Computed properties of Sc3AlO (P63/mmc)

The starting structure is a calculated one from the Alexandria database (agm003129540).

We optimised the atoms and lattice with plane-wave r2SCAN in our DFT code, keeping the symmetry. For comparison we relaxed it with the hybrid HSE06 (our DFT code).

Computing times, on virtual CPUs of a shared Intel Xeon server
Method | k-points | One run
r2SCAN (our DFT code) | 6×6×6 | 82 s on 1 CPU
MS-PBEl (VASP) | 6×6×6 | not given
r2SCAN+rVV10 (our DFT code) | 6×6×6 | 58 s on 2 CPUs
HSE06 (our DFT code) | 6×6×6 | 90 s on 4 CPUs
HSE12 (our DFT code) | 6×6×6 | 92 s on 4 CPUs
One run is the wall time to compute the 10-atom cell from scratch, at fixed geometry with those k-points, plus any analysis of its bands, orbitals and charges, which differs between methods.

The resistivity is only the part that phonons cause in a perfect, ordered crystal, by the Boltzmann equation with harmonic phonons and no thermal expansion. In tests, half of 74 compounds measured 1.1 to 2 times r2SCAN's value, or 1.2 to 2.1 times PBEsol's, in part from their defects. A quarter measured more, carbides often several times as much, and a few about a third less than was computed. Oxides are less sure: in IrO₂, both functionals give only about a quarter of a clean crystal's value. With a mean free path under about 3 nm a real metal's resistivity begins to saturate. That is left out, and may be why PBEsol puts titanium's and vanadium's about 25% high. Vanadium's is 60% high in r2SCAN, which makes its coupling too strong. The mean over directions is the inverse of the mean conductivity, and is near a polycrystal's value. HSE06 tends to make a metal's bands too wide and its moments too large, so a GGA is often nearer to measurement.

The crystal is hexagonal (P63/mmc). Its primitive cell in extended XYZ format, in Å:
10
Lattice="6.2016 0 0 -3.1008 5.3708 0 0 0 5.1282" pbc="T T T"
O 0 0 0
O 0 0 2.564
Al 0 3.581 1.282
Al 3.101 1.79 3.846
Sc 3.101 3.573 1.282
Sc 0 1.797 3.846
Sc -1.544 4.472 3.846
Sc 4.645 0.899 1.282
Sc 1.557 0.899 1.282
Sc 1.544 4.472 3.846

Property | r2SCAN | HSE06
Formation energy (eV/atom) | −1.546 | −1.476
Volume per atom (Å³) | 17.08 | 17.08
Resistivity from phonons at 300 K (mean over directions), in μΩ cm | 87.2 | n/a
Bulk modulus (GPa) | n/a | 98

It has no band gap in r2SCAN, and the states at the Fermi level are mainly Sc d. It has none in HSE06 or HSE12 either.

At 0 K, r2SCAN finds no imaginary vibration in a supercell of 80 atoms.